Computed properties of MoRu2Ir2Al4 (P3m1)

This crystal was built from MoRu2Pt2Al4 (P3m1; itself made from PtAl2 by substitution) by replacing Pt by Ir.

How was it computed?
The geometry is from r2SCAN (VASP, 450 eV cutoff) under symmetry constraints. Single-point runs followed with LDA (GPAW). Values from PBEsol (VASP) and the machine-learned potential PET-OMat-S follow a separate relaxation.

Computing times, on virtual CPUs of a shared Intel Xeon server
Method | k-points | One run
r2SCAN (VASP) | 10×10×3 | not given
r2SCAN (GPAW) | 10×10×3 | 9.3 min on 8 CPUs
PBEsol (VASP) | 10×10×3 | not given
LDA (GPAW) | 10×10×3 | 2.6 min on 2 CPUs
rSCAN (VASP) | 10×10×3 | not given
PET-OMat-S | n/a | under 1 s on 1 CPU
One run is the wall time to compute the 9-atom cell from scratch, at fixed geometry with those k-points, plus any analysis of its bands, orbitals and charges, which differs between methods.

The density of states is a broadened average over interpolated bands, and can be 20% or more from the value at the Fermi level itself.

What does the calculation predict?
Property | Method and value
Formation energy (eV/atom) | r2SCAN gives −0.213, PBEsol gives −0.105, PET-OMat-S gives −0.172
Volume per atom (Å³) | r2SCAN gives 16.85, PBEsol gives 16.67, PET-OMat-S gives 17.10
Bulk modulus (GPa) | PET-OMat-S gives 158
Density of states at E_F (states/eV per atom) | r2SCAN gives 0.70, PBEsol gives 0.77, LDA gives 0.76

It has no band gap in r2SCAN, and the states at the Fermi level are mainly Ru d and Ir d.

What is known of its stability?
At 0 K, PET-OMat-S finds a vibration that is very soft or unstable.

Where are the atoms?
data_MoRu2Ir2Al4
_symmetry_space_group_name_H-M 'P3m1'
_symmetry_Int_Tables_number 156
_cell_length_a 4.085
_cell_length_b 4.085
_cell_length_c 10.489
_cell_angle_alpha 90
_cell_angle_beta 90
_cell_angle_gamma 120
loop_
_atom_site_label
_atom_site_fract_x
_atom_site_fract_y
_atom_site_fract_z
Al1 0.6667 0.3333 0.9214
Al2 0.3333 0.6667 0.5661
Al3 0 0 0.2444
Al4 0.3333 0.6667 0.0971
Mo1 0.6667 0.3333 0.6669
Ru1 0 0 0.7434
Ru2 0.6667 0.3333 0.4238
Ir1 0 0 0.0007
Ir2 0.3333 0.6667 0.3361